Relaxed structures: VPd3

In VPd3, one V atom in 8 was replaced by K, Sr or Lu. All runs used one cell of 32 atoms, in which the atoms and the lattice relaxed.

K substituting for V in VPd3 (Pm-3m), 1 in 8, spin-polarized, relaxed in PBEsol:
{"group": "Pm-3m", "cell": {"a": 7.731}, "sites": [["K", "1a", 0, 0, 0], ["Pd", "12i", 0, 0.2615, 0.2615], ["Pd", "12j", 0.2529, 0.2529, 0.5], ["V", "1b", 0.5, 0.5, 0.5], ["V", "3c", 0, 0.5, 0.5], ["V", "3d", 0, 0, 0.5]]}

K substituting for V in VPd3 (Pm-3m), 1 in 8, spin-polarized, relaxed in r2SCAN (doubtful):
{"group": "Pm-3m", "cell": {"a": 7.813}, "sites": [["K", "1a", 0, 0, 0], ["Pd", "12i", 0, 0.2611, 0.2611], ["Pd", "12j", 0.252, 0.252, 0.5], ["V", "1b", 0.5, 0.5, 0.5], ["V", "3c", 0, 0.5, 0.5], ["V", "3d", 0, 0, 0.5]]}

Sr substituting for V in VPd3 (Pm-3m), 1 in 8, spin-polarized, relaxed in PBEsol:
{"group": "Pm-3m", "cell": {"a": 7.748}, "sites": [["Pd", "12i", 0, 0.2617, 0.2617], ["Pd", "12j", 0.2529, 0.2529, 0.5], ["Sr", "1a", 0, 0, 0], ["V", "1b", 0.5, 0.5, 0.5], ["V", "3c", 0, 0.5, 0.5], ["V", "3d", 0, 0, 0.5]]}

Sr substituting for V in VPd3 (Pm-3m), 1 in 8, spin-polarized, relaxed in r2SCAN (doubtful):
{"group": "Pm-3m", "cell": {"a": 7.831}, "sites": [["Pd", "12i", 0, 0.2613, 0.2613], ["Pd", "12j", 0.2521, 0.2521, 0.5], ["Sr", "1a", 0, 0, 0], ["V", "1b", 0.5, 0.5, 0.5], ["V", "3c", 0, 0.5, 0.5], ["V", "3d", 0, 0, 0.5]]}

Lu substituting for V in VPd3 (Pm-3m), 1 in 8, spin-polarized, relaxed in PBEsol:
{"group": "Pm-3m", "cell": {"a": 7.718}, "sites": [["Lu", "1a", 0, 0, 0], ["Pd", "12i", 0, 0.2567, 0.2567], ["Pd", "12j", 0.2514, 0.2514, 0.5], ["V", "1b", 0.5, 0.5, 0.5], ["V", "3c", 0, 0.5, 0.5], ["V", "3d", 0, 0, 0.5]]}

Lu substituting for V in VPd3 (Pm-3m), 1 in 8, spin-polarized, relaxed in r2SCAN (doubtful):
{"group": "Pm-3m", "cell": {"a": 7.8}, "sites": [["Lu", "1a", 0, 0, 0], ["Pd", "12i", 0, 0.2558, 0.2558], ["Pd", "12j", 0.2507, 0.2507, 0.5], ["V", "1b", 0.5, 0.5, 0.5], ["V", "3c", 0, 0.5, 0.5], ["V", "3d", 0, 0, 0.5]]}
